Relaxed structures: CeNi2Ge2

The amount of Ga in CeNi2Ge2 was varied, by putting it in place of one Ge atom in cells of 25 and 10 atoms. In each cell the atoms and the lattice relaxed.

Ga substituting for Ge in CeNi2Ge2 (I4/mmm), 10% Ga, relaxed in PBEsol (GPAW):
{"group": "I4", "cell": {"a": 9.144, "c": 9.64}, "sites": [["Ce", "2a", 0, 0, 0.9964], ["Ce", "8c", 0.0997, 0.3008, 0.5003], ["Ga", "2a", 0, 0, 0.6397], ["Ge", "2a", 0, 0, 0.377], ["Ge", "8c", 0.0978, 0.2989, 0.1283], ["Ge", "8c", 0.1027, 0.3007, 0.8671], ["Ni", "4b", 0, 0.5, 0.2485], ["Ni", "8c", 0.0991, 0.8052, 0.2498], ["Ni", "8c", 0.1015, 0.7923, 0.7519]]}

Ga substituting for Ge in CeNi2Ge2 (I4/mmm), 25% Ga, relaxed in PBEsol (GPAW):
10
Lattice="-2.0532 -2.0532 -4.8203 2.0532 2.0532 -4.8203 4.0852 -4.0852 0" pbc="T T T"
Ge 2.043 -2.043 -8.448
Ni 2.065 -4.033 -7.221
Ni 4.033 -2.065 -7.221
Ni 0.052 -2.02 -7.221
Ni 2.02 -0.052 -7.221
Ge 0 0 -6.035
Ce 2.043 -2.043 -4.803
Ga 0 0 -3.49
Ge 2.043 -2.043 -1.323
Ce 0 0 -0.042
